Relaxed structures: K2S3

Films of K2S3 with (100) faces were cut to different thicknesses. Each has the bulk's composition, and bare surfaces. The in-plane lattice was held at the bulk's, and all atoms relaxed.

K2S3 (Cmc21), relaxed in HSE06 (VASP):
{"group": "Cmc2_1", "cell": {"a": 7.328, "b": 10.121, "c": 7.559}, "sites": [["K", "4a", 0, 0.1066, 0.1121], ["K", "4a", 0, 0.4191, 0.3424], ["S", "4a", 0, 0.2002, 0.6542], ["S", "8b", 0.2263, 0.1576, 0.5003]]}

The (100) surface of K2S3 (Cmc21), 3.6 Å film, relaxed in HSE06 (VASP):
10
Lattice="7.5565 0 0 0 10.1292 0 0 0 16.3374" pbc="T T F"
S 3.735 2.956 6.521
S 7.513 7.174 6.521
K 1.806 1.065 8.169
S 4.633 2.11 8.169
K 5.809 4.931 8.169
K 2.03 5.199 8.169
S 0.854 8.019 8.169
K 5.584 9.065 8.169
S 3.735 2.956 9.816
S 7.513 7.174 9.816

The (100) surface of K2S3 (Cmc21), 3.6 Å film, relaxed in r2SCAN (VASP):
10
Lattice="7.4372 0 0 0 10.0334 0 0 0 16.3374" pbc="T T F"
S 3.69 2.929 6.506
S 7.409 7.105 6.506
K 1.686 1.103 8.169
S 4.55 2.05 8.169
K 5.789 4.83 8.169
K 2.07 5.204 8.169
S 0.832 7.983 8.169
K 5.405 8.93 8.169
S 3.69 2.929 9.831
S 7.409 7.105 9.831

The (100) surface of K2S3 (Cmc21), 7.2 Å film, relaxed in HSE06 (VASP):
20
Lattice="7.5565 0 0 0 10.1292 0 0 0 19.9214" pbc="T T F"
S 3.62 3.138 6.641
S 7.398 6.991 6.641
K 0.766 4.169 7.79
K 4.544 5.96 7.79
S 4.944 2.868 8.185
S 1.166 7.261 8.185
K 2.693 0.74 8.438
K 6.471 9.389 8.438
S 3.916 3.331 9.937
S 0.138 6.799 9.937
S 0.138 1.734 9.984
S 3.916 8.395 9.984
K 6.471 4.324 11.483
K 2.693 5.805 11.483
S 1.166 2.196 11.736
S 4.944 7.933 11.736
K 4.544 0.896 12.132
K 0.766 9.233 12.132
S 7.398 1.926 13.28
S 3.62 8.203 13.28

The (100) surface of K2S3 (Cmc21), 7.2 Å film, relaxed in PBEsol (GPAW):
20
Lattice="7.257 0 0 0 9.9753 0 0 0 19.9214" pbc="T T F"
S 3.547 3.068 6.633
S 7.175 6.908 6.633
K 0.775 4.118 7.869
K 4.403 5.857 7.869
S 4.806 2.812 8.254
S 1.178 7.163 8.254
K 2.536 0.731 8.397
K 6.164 9.245 8.397
S 0.015 1.715 9.959
S 3.643 3.272 9.962
S 0.015 6.703 9.962
S 3.643 8.26 9.959
K 6.164 4.257 11.525
K 2.536 5.718 11.525
S 1.178 2.176 11.667
S 4.806 7.799 11.667
K 4.403 0.869 12.052
K 0.775 9.106 12.052
S 7.175 1.92 13.289
S 3.547 8.055 13.289

The (100) surface of K2S3 (Cmc21), 7.2 Å film, relaxed in r2SCAN (VASP):
20
Lattice="7.4372 0 0 0 10.0334 0 0 0 19.9214" pbc="T T F"
S 3.597 3.081 6.595
S 7.316 6.953 6.595
K 0.778 4.131 7.837
K 4.497 5.902 7.837
S 4.889 2.815 8.176
S 1.17 7.219 8.176
K 2.614 0.703 8.397
K 6.333 9.331 8.397
S 3.808 3.309 9.912
S 0.09 6.725 9.912
S 0.09 1.708 10.009
S 3.808 8.325 10.009
K 6.333 4.314 11.525
K 2.614 5.719 11.525
S 1.17 2.202 11.746
S 4.889 7.832 11.746
K 4.497 0.886 12.084
K 0.778 9.148 12.084
S 7.316 1.936 13.326
S 3.597 8.097 13.326

The (100) surface of K2S3 (Cmc21), 10.8 Å film, relaxed in HSE06 (VASP):
30
Lattice="7.5565 0 0 0 10.1292 0 0 0 23.5053" pbc="T T F"
S 3.545 3.104 6.542
S 7.323 7.025 6.542
K 0.72 4.191 7.798
K 4.498 5.938 7.798
S 4.891 2.85 8.071
S 1.113 7.279 8.071
K 2.617 0.785 8.38
K 6.396 9.344 8.38
S 3.931 3.446 9.814
S 0.153 6.683 9.814
S 0.071 1.667 10.095
S 3.849 8.463 10.095
K 4.767 1.084 11.753
S 1.26 2.063 11.753
K 6.462 4.332 11.753
K 2.683 5.797 11.753
S 5.038 8.066 11.753
K 0.988 9.045 11.753
S 0.071 1.667 13.41
S 3.849 8.463 13.41
S 3.931 3.446 13.692
S 0.153 6.683 13.692
K 2.617 0.785 15.125
K 6.396 9.344 15.125
S 4.891 2.85 15.435
S 1.113 7.279 15.435
K 0.72 4.191 15.707
K 4.498 5.938 15.707
S 3.545 3.104 16.963
S 7.323 7.025 16.963

The (100) surface of K2S3 (Cmc21), 10.8 Å film, relaxed in PBEsol (GPAW):
30
Lattice="7.257 0 0 0 9.9753 0 0 0 23.5053" pbc="T T F"
S 3.498 3.021 6.584
S 7.127 6.955 6.584
K 0.76 4.135 7.92
K 4.389 5.84 7.92
S 4.751 2.786 8.213
S 1.122 7.189 8.213
K 2.491 0.735 8.385
K 6.119 9.24 8.385
S 3.642 3.37 9.903
S 0.013 6.605 9.903
S 0.024 1.683 10.089
S 3.652 8.292 10.089
K 4.538 1.017 11.753
S 1.272 2.072 11.753
K 6.152 4.231 11.753
K 2.523 5.744 11.753
S 4.9 7.904 11.753
K 0.909 8.959 11.753
S 0.024 1.683 13.417
S 3.652 8.292 13.417
S 3.642 3.37 13.602
S 0.013 6.605 13.602
K 2.491 0.735 15.12
K 6.119 9.24 15.12
S 4.751 2.786 15.292
S 1.122 7.189 15.292
K 0.76 4.135 15.585
K 4.389 5.84 15.585
S 3.498 3.021 16.921
S 7.127 6.955 16.921

The (100) surface of K2S3 (Cmc21), 10.8 Å film, relaxed in r2SCAN (VASP):
30
Lattice="7.4372 0 0 0 10.0334 0 0 0 23.5053" pbc="T T F"
S 3.548 3.038 6.515
S 7.267 6.995 6.515
K 0.754 4.143 7.833
K 4.473 5.891 7.833
S 4.838 2.802 8.102
S 1.119 7.231 8.102
K 2.556 0.727 8.353
K 6.275 9.306 8.353
S 3.803 3.414 9.818
S 0.084 6.619 9.818
S 0.049 1.673 10.089
S 3.768 8.36 10.089
K 4.66 1.061 11.753
S 1.261 2.069 11.753
K 6.325 4.299 11.753
K 2.607 5.735 11.753
S 4.979 7.965 11.753
K 0.941 8.972 11.753
S 0.049 1.673 13.416
S 3.768 8.36 13.416
S 3.803 3.414 13.688
S 0.084 6.619 13.688
K 2.556 0.727 15.153
K 6.275 9.306 15.153
S 4.838 2.802 15.404
S 1.119 7.231 15.404
K 0.754 4.143 15.673
K 4.473 5.891 15.673
S 3.548 3.038 16.991
S 7.267 6.995 16.991

The (100) surface of K2S3 (Cmc21), 14.3 Å film, relaxed in HSE06 (VASP):
40
Lattice="7.5565 0 0 0 10.1292 0 0 0 27.0893" pbc="T T F"
S 3.527 3.111 6.514
S 7.305 7.018 6.514
K 0.691 4.185 7.741
K 4.469 5.944 7.741
S 4.87 2.862 8.045
S 1.092 7.267 8.045
K 2.596 0.79 8.356
K 6.374 9.34 8.356
S 3.902 3.454 9.787
S 0.124 6.675 9.787
S 0.028 1.692 10.008
S 3.806 8.437 10.008
S 1.235 2.044 11.662
K 6.445 4.293 11.653
K 2.667 5.836 11.653
S 5.014 8.085 11.662
K 4.718 1.091 11.776
K 0.94 9.039 11.776
S 0.088 1.589 13.324
S 3.866 8.54 13.324
S 3.866 3.475 13.766
S 0.088 6.654 13.766
K 0.94 3.974 15.313
K 4.718 6.155 15.313
K 2.667 0.772 15.436
S 5.014 3.02 15.427
S 1.235 7.109 15.427
K 6.445 9.357 15.436
S 3.806 3.373 17.081
S 0.028 6.756 17.081
S 0.124 1.611 17.302
S 3.902 8.518 17.302
K 6.374 4.275 18.734
K 2.596 5.854 18.734
S 1.092 2.203 19.044
S 4.87 7.926 19.044
K 4.469 0.88 19.349
K 0.691 9.25 19.349
S 7.305 1.953 20.575
S 3.527 8.176 20.575

The (100) surface of K2S3 (Cmc21), 14.3 Å film, relaxed in PBEsol (GPAW):
40
Lattice="7.257 0 0 0 9.9753 0 0 0 27.0893" pbc="T T F"
S 3.488 3.029 6.592
S 7.117 6.947 6.592
K 0.736 4.132 7.903
K 4.365 5.844 7.903
S 4.739 2.8 8.223
S 1.111 7.176 8.223
K 2.476 0.746 8.392
K 6.105 9.229 8.392
S 3.622 3.383 9.91
S 7.25 6.592 9.91
S 7.241 1.7 10.041
S 3.612 8.275 10.041
S 1.234 2.056 11.706
K 6.15 4.214 11.735
K 2.521 5.762 11.735
S 4.863 7.92 11.706
K 4.511 1.026 11.787
K 0.882 8.95 11.787
S 0.046 1.604 13.38
S 3.675 8.371 13.38
S 3.675 3.383 13.709
S 0.046 6.592 13.709
K 0.882 3.962 15.302
K 4.511 6.013 15.302
K 2.521 0.774 15.354
S 4.863 2.932 15.383
S 1.234 7.043 15.383
K 6.15 9.201 15.354
S 3.612 3.288 17.048
S 7.241 6.688 17.048
S 7.25 1.605 17.179
S 3.622 8.371 17.179
K 6.105 4.241 18.697
K 2.476 5.734 18.697
S 1.111 2.188 18.866
S 4.739 7.787 18.866
K 4.365 0.856 19.186
K 0.736 9.119 19.186
S 7.117 1.959 20.497
S 3.488 8.016 20.497

The (100) surface of K2S3 (Cmc21), 14.3 Å film, relaxed in r2SCAN (VASP):
40
Lattice="7.4372 0 0 0 10.0334 0 0 0 27.0893" pbc="T T F"
S 3.531 3.047 6.491
S 7.25 6.986 6.491
K 0.725 4.137 7.785
K 4.444 5.896 7.785
S 4.818 2.814 8.08
S 1.1 7.219 8.08
K 2.538 0.736 8.329
K 6.256 9.297 8.329
S 3.779 3.428 9.795
S 0.061 6.605 9.795
S 0.014 1.689 10.018
S 3.732 8.345 10.018
S 1.233 2.049 11.683
K 6.319 4.267 11.688
K 2.6 5.766 11.688
S 4.952 7.985 11.683
K 4.629 1.069 11.754
K 0.911 8.964 11.754
S 0.07 1.584 13.35
S 3.789 8.449 13.35
S 3.789 3.432 13.739
S 0.07 6.601 13.739
K 0.911 3.948 15.335
K 4.629 6.086 15.335
K 2.6 0.749 15.401
S 4.952 2.968 15.407
S 1.233 7.065 15.407
K 6.319 9.284 15.401
S 3.732 3.328 17.072
S 0.014 6.705 17.072
S 0.061 1.589 17.295
S 3.779 8.445 17.295
K 6.256 4.28 18.76
K 2.538 5.753 18.76
S 1.1 2.202 19.01
S 4.818 7.831 19.01
K 4.444 0.879 19.304
K 0.725 9.154 19.304
S 7.25 1.97 20.599
S 3.531 8.064 20.599
